LaTiPd2Zn (I-4m2)

This crystal was modelled from LaTiPt2Zn (I-4m2) by replacing Pt by Pd.

r2SCAN: meta-GGA DFT (our DFT code), gave the structure
HSE06: hybrid DFT (our DFT code), relaxed for itself
PBEsol: plane-wave DFT (our DFT code), relaxed for itself
SevenNet-l3i5: machine-learned potential, relaxed for itself

Computing times, on virtual CPUs of a shared AMD EPYC server
Method | k-points | One run
r2SCAN (our DFT code) | 10×10×10 | 60 s on 1 CPU
PBEsol (our DFT code) | 10×10×10 | 52 s on 1 CPU
r2SCAN+rVV10 (our DFT code) | 10×10×10 | 44 s on 1 CPU
OFR2 (VASP) | 10×10×10 | not given
HSE06 (our DFT code) | 8×8×8 | 66 s on 6 CPUs
SevenNet-l3i5 | n/a | under 1 s on 1 CPU
One run is the wall time to compute the 5-atom cell from scratch, at fixed geometry with those k-points, plus any analysis of its bands, orbitals and charges, which differs between methods.

HSE06 tends to make a metal's bands too wide and its moments too large, so a GGA is often nearer to measurement. The density of states is a broadened average over interpolated bands, and can be 20% or more from the value at the Fermi level itself.

{"space_group": "I-4m2 (No. 119)", "abc_angstrom": [4.063, 4.063, 11.999], "angles": [90, 90, 90], "sites": [["Ti", "2c", 0, 0.5, 0.25], ["Zn", "2d", 0.5, 0, 0.25], ["La", "2a", 0, 0, 0], ["Pd", "4e", 0, 0, 0.3856]]}

Formation energy (eV/atom): r2SCAN gives −0.572, HSE06 gives −0.615, PBEsol gives −0.532, SevenNet-l3i5 gives −0.625
Volume per atom (Å³): r2SCAN gives 19.81, HSE06 gives 19.93, PBEsol gives 19.22, SevenNet-l3i5 gives 20.21
Bulk modulus (GPa): PBEsol gives 107, SevenNet-l3i5 gives 97
Density of states at E_F (states/eV per atom): r2SCAN gives 1.13, HSE06 gives 0.79, PBEsol gives 1.19
Highest phonon at Γ (cm⁻¹): r2SCAN gives 208, HSE06 gives 209, PBEsol gives 215, SevenNet-l3i5 gives 192

It has no band gap in r2SCAN. It has none in HSE06 either.

At 0 K, r2SCAN finds no imaginary vibration at the zone centre.